Relaxed structures: Ta19VMo12

A second V atom was put on Ta sites at different distances from the first, in V-doped Ta5Mo3. All runs used one cell of 32 atoms, in which the atoms and the lattice relaxed.

Ta19VMo12 (I4mm), relaxed in r2SCAN:
{"group": "I4mm", "cell": {"a": 6.427, "c": 26.141}, "sites": [["Mo", "2a", 0, 0, 0.3713], ["Mo", "2a", 0, 0, 0.8711], ["Mo", "4b", 0, 0.5, 0.1204], ["Mo", "8c", 0.2477, 0.2477, 0.0596], ["Mo", "8c", 0.2498, 0.2498, 0.311], ["Ta", "2a", 0, 0, 0.1181], ["Ta", "2a", 0, 0, 0.2487], ["Ta", "2a", 0, 0, 0.5001], ["Ta", "2a", 0, 0, 0.6185], ["Ta", "2a", 0, 0, 0.7488], ["Ta", "4b", 0, 0.5, 0.2504], ["Ta", "4b", 0, 0.5, 0.3697], ["Ta", "4b", 0, 0.5, 0.4989], ["Ta", "8c", 0.2467, 0.2467, 0.9347], ["Ta", "8c", 0.25, 0.25, 0.1832], ["V", "2a", 0, 0, 0.0007]]}

Ta19VMo12 (I4mm), relaxed in PBEsol:
{"group": "I4mm", "cell": {"a": 6.391, "c": 25.897}, "sites": [["Mo", "2a", 0, 0, 0.3715], ["Mo", "2a", 0, 0, 0.8713], ["Mo", "4b", 0, 0.5, 0.1205], ["Mo", "8c", 0.2477, 0.2477, 0.0595], ["Mo", "8c", 0.2498, 0.2498, 0.3109], ["Ta", "2a", 0, 0, 0.1184], ["Ta", "2a", 0, 0, 0.2487], ["Ta", "2a", 0, 0, 0.4997], ["Ta", "2a", 0, 0, 0.6188], ["Ta", "2a", 0, 0, 0.7488], ["Ta", "4b", 0, 0.5, 0.25], ["Ta", "4b", 0, 0.5, 0.3699], ["Ta", "4b", 0, 0.5, 0.4989], ["Ta", "8c", 0.2469, 0.2469, 0.9348], ["Ta", "8c", 0.25, 0.25, 0.1832], ["V", "2a", 0, 0, 0.0002]]}

Ta9VMo6 (Cm), close pair, relaxed in r2SCAN:
{"group": "Cm", "cell": {"a": 9.082, "b": 9.058, "c": 13.78, "beta": 109.13}, "sites": [["Mo", "2a", 0.1266, 0.5, 0.2557], ["Mo", "2a", 0.1303, 0, 0.2557], ["Mo", "2a", 0.1882, 0, 0.8821], ["Mo", "2a", 0.1925, 0.5, 0.882], ["Mo", "2a", 0.4386, 0.5, 0.377], ["Mo", "2a", 0.439, 0, 0.3766], ["Mo", "4b", 0.1297, 0.2501, 0.7603], ["Mo", "4b", 0.1889, 0.2502, 0.3769], ["Mo", "4b", 0.4406, 0.2522, 0.8821], ["Ta", "2a", 0.0666, 0.5, 0.6335], ["Ta", "2a", 0.0668, 0, 0.6339], ["Ta", "2a", 0.2506, 0, 0.5014], ["Ta", "2a", 0.2514, 0.5, 0.5017], ["Ta", "2a", 0.3185, 0.5, 0.1304], ["Ta", "2a", 0.3815, 0.5, 0.7646], ["Ta", "2a", 0.3818, 0, 0.7638], ["Ta", "2a", 0.4984, 0, 0.0021], ["Ta", "4b", 0.0657, 0.246, 0.1307], ["Ta", "4b", 0.2519, 0.2464, 0.0044], ["Ta", "4b", 0.3167, 0.25, 0.6336], ["Ta", "4b", 0.3796, 0.2468, 0.2583], ["Ta", "4b", 0.4993, 0.2502, 0.4983], ["V", "2a", 0.0024, 0, 0.0006], ["V", "2a", 0.3123, 0, 0.1305]]}

Ta9VMo6 (Cm), close pair, relaxed in PBEsol:
{"group": "Cm", "cell": {"a": 9.027, "b": 9.008, "c": 13.665, "beta": 109.21}, "sites": [["Mo", "2a", 0.1263, 0.5, 0.2553], ["Mo", "2a", 0.1302, 0, 0.2553], ["Mo", "2a", 0.1884, 0, 0.8823], ["Mo", "2a", 0.1927, 0.5, 0.8821], ["Mo", "2a", 0.4387, 0.5, 0.3771], ["Mo", "2a", 0.439, 0, 0.3767], ["Mo", "4b", 0.1296, 0.2501, 0.7599], ["Mo", "4b", 0.1889, 0.2502, 0.3772], ["Mo", "4b", 0.4406, 0.2522, 0.8821], ["Ta", "2a", 0.0665, 0.5, 0.6333], ["Ta", "2a", 0.0667, 0, 0.6337], ["Ta", "2a", 0.2507, 0, 0.5015], ["Ta", "2a", 0.2513, 0.5, 0.5018], ["Ta", "2a", 0.3183, 0.5, 0.1303], ["Ta", "2a", 0.3813, 0.5, 0.7641], ["Ta", "2a", 0.3816, 0, 0.7632], ["Ta", "2a", 0.4987, 0, 0.0029], ["Ta", "4b", 0.0657, 0.2462, 0.1305], ["Ta", "4b", 0.2518, 0.2466, 0.0044], ["Ta", "4b", 0.3166, 0.25, 0.6335], ["Ta", "4b", 0.3793, 0.2469, 0.2578], ["Ta", "4b", 0.4997, 0.2502, 0.4992], ["V", "2a", 0.0029, 0, 0.0016], ["V", "2a", 0.3124, 0, 0.1304]]}

Ta9VMo6 (P4mm), middle pair, relaxed in r2SCAN:
{"group": "P4mm", "cell": {"a": 4.533, "c": 13.029}, "sites": [["Mo", "1a", 0, 0, 0.2567], ["Mo", "1b", 0.5, 0.5, 0.7601], ["Mo", "2c", 0, 0.5, 0.3773], ["Mo", "2c", 0, 0.5, 0.8828], ["Ta", "1a", 0, 0, 0.5026], ["Ta", "1a", 0, 0, 0.7651], ["Ta", "1b", 0.5, 0.5, 0.0019], ["Ta", "1b", 0.5, 0.5, 0.2595], ["Ta", "1b", 0.5, 0.5, 0.4992], ["Ta", "2c", 0, 0.5, 0.1284], ["Ta", "2c", 0, 0.5, 0.6346], ["V", "1a", 0, 0, 0.999]]}

Ta9VMo6 (P4mm), middle pair, relaxed in PBEsol:
{"group": "P4mm", "cell": {"a": 4.507, "c": 12.915}, "sites": [["Mo", "1a", 0, 0, 0.7439], ["Mo", "1b", 0.5, 0.5, 0.2403], ["Mo", "2c", 0, 0.5, 0.1171], ["Mo", "2c", 0, 0.5, 0.6225], ["Ta", "1a", 0, 0, 0.2354], ["Ta", "1a", 0, 0, 0.4974], ["Ta", "1b", 0.5, 0.5, 0.4999], ["Ta", "1b", 0.5, 0.5, 0.741], ["Ta", "1b", 0.5, 0.5, 0.998], ["Ta", "2c", 0, 0.5, 0.3657], ["Ta", "2c", 0, 0.5, 0.8716], ["V", "1a", 0, 0, 0.9999]]}

Ta9VMo6 (Cm), far pair, relaxed in r2SCAN:
{"group": "Cm", "cell": {"a": 9.063, "b": 9.076, "c": 13.785, "beta": 109.18}, "sites": [["Mo", "2a", 0.1291, 0.5, 0.2584], ["Mo", "2a", 0.1297, 0, 0.2589], ["Mo", "2a", 0.1875, 0, 0.8793], ["Mo", "2a", 0.1924, 0.5, 0.8799], ["Mo", "2a", 0.4392, 0.5, 0.379], ["Mo", "2a", 0.4399, 0, 0.3793], ["Mo", "4b", 0.1286, 0.2479, 0.7573], ["Mo", "4b", 0.1896, 0.2502, 0.3793], ["Mo", "4b", 0.4399, 0.2523, 0.8797], ["Ta", "2a", 0.0667, 0.5, 0.6337], ["Ta", "2a", 0.2493, 0, 0.5048], ["Ta", "2a", 0.2554, 0.5, 0.5049], ["Ta", "2a", 0.312, 0, 0.1304], ["Ta", "2a", 0.3187, 0.5, 0.1307], ["Ta", "2a", 0.3769, 0, 0.7605], ["Ta", "2a", 0.3837, 0.5, 0.7614], ["Ta", "2a", 0.4997, 0, 0.9988], ["Ta", "4b", 0.0007, 0.2476, 0.5015], ["Ta", "4b", 0.0653, 0.2468, 0.1305], ["Ta", "4b", 0.2507, 0.2503, 0.0012], ["Ta", "4b", 0.3168, 0.25, 0.6338], ["Ta", "4b", 0.3808, 0.2497, 0.2615], ["V", "2a", 0.0667, 0, 0.6334], ["V", "2a", 0.4985, 0.5, 0.9974]]}

Ta9VMo6 (Cm), far pair, relaxed in PBEsol:
{"group": "Cm", "cell": {"a": 9.012, "b": 9.021, "c": 13.669, "beta": 109.23}, "sites": [["Mo", "2a", 0.1289, 0.5, 0.258], ["Mo", "2a", 0.1294, 0, 0.2584], ["Mo", "2a", 0.1875, 0, 0.8794], ["Mo", "2a", 0.1923, 0.5, 0.8799], ["Mo", "2a", 0.4394, 0.5, 0.3793], ["Mo", "2a", 0.44, 0, 0.3795], ["Mo", "4b", 0.1284, 0.2478, 0.757], ["Mo", "4b", 0.1897, 0.2502, 0.3794], ["Mo", "4b", 0.44, 0.2523, 0.8799], ["Ta", "2a", 0.0001, 0.5, 0.9997], ["Ta", "2a", 0.0666, 0.5, 0.6335], ["Ta", "2a", 0.2494, 0, 0.5046], ["Ta", "2a", 0.2552, 0.5, 0.5048], ["Ta", "2a", 0.3121, 0, 0.1303], ["Ta", "2a", 0.3185, 0.5, 0.1306], ["Ta", "2a", 0.3767, 0, 0.76], ["Ta", "2a", 0.3834, 0.5, 0.7609], ["Ta", "4b", 0.0011, 0.2475, 0.5023], ["Ta", "4b", 0.0653, 0.2469, 0.1304], ["Ta", "4b", 0.2508, 0.2502, 0.0013], ["Ta", "4b", 0.3167, 0.25, 0.6336], ["Ta", "4b", 0.3805, 0.2497, 0.2609], ["V", "2a", 0.0666, 0, 0.6333], ["V", "2a", 0.4991, 0.5, 0.9985]]}
